Ta2WMo (Immm)

The starting structure is that of Ta (Im-3m), with 1/4 of the Ta replaced by Mo and 1/4 of the Ta replaced by W in one ordered arrangement.

Method
We optimised the atoms and lattice with plane-wave PBEsol in VASP, keeping the symmetry. For comparison we relaxed it with the machine-learned potential PET-OMat-S.

Computing times, on virtual CPUs of a shared server
Method | k-points | One run
PBEsol (VASP) | 12×12×12 | 3.1 min on 1 CPU
MS2 (VASP) | 12×12×12 | 2.7 min on 8 CPUs
PET-OMat-S | n/a | under 1 s on 1 CPU
One run is the wall time to compute the 4-atom cell from scratch, at fixed geometry with those k-points, plus any analysis of its bands, orbitals and charges, which differs between methods.

The plasma energy is the unscreened one, from the bands' slopes on the Fermi surface, which was sampled on a fine grid of its own, and not on the k-mesh. It is not the plasmon's energy, which is shifted by transitions between bands. Among metals that have been measured, Drude fits to optical data mostly come within 10% of such values for simple and noble metals. They are up to about 40% lower for transition metals and their compounds, and lower still for strongly correlated ones. The mean over directions is a root mean square. Spin-orbit coupling can matter with Ta and W: in tests on metals with 5d elements, it lowered the plasma energy by 5% typically and 17% at most. The product ρλ of resistivity and mean free path follows from the Fermi surface alone, which was sampled on a fine grid of its own, and not on the k-mesh. It assumes one mean free path λ for all electrons, and gives neither ρ nor λ by itself. The smaller it is, the less resistivity a thin film's or wire's surfaces add. As a guide to real films it is rough: among metals that have been measured, fits to resistivity against thickness match it for some, and are larger for most, at times tenfold. The mean over directions is a harmonic one. Spin-orbit coupling can matter with Ta and W: in tests on W and Pt, it raised ρλ by 10 to 25%.

Structure
The crystal is orthorhombic (Immm). Its primitive cell in extended XYZ format, in Å:
4
Lattice="-3.2016 0 0 0 4.5866 0 1.6008 -2.2933 -4.4774" pbc="T T T"
Mo 0 2.293 0
Ta 0 0 -2.254
Ta -1.601 2.293 -2.224
W -1.601 0 0

Stability
At 0 K, PBEsol finds no imaginary vibration at the zone centre.

Properties
Property | PBEsol | PET-OMat-S
Formation energy (eV/atom) | −0.086 | −0.079
Volume per atom (Å³) | 16.44 | 16.98
Drude plasma energy (mean over directions), in eV | 7.69 | n/a
Resistivity times mean free path, ρλ (mean over directions), in 10⁻¹⁶ Ω m² | 6.61 | n/a

It has no band gap in PBEsol, and the states at the Fermi level are mainly Ta d and Mo d.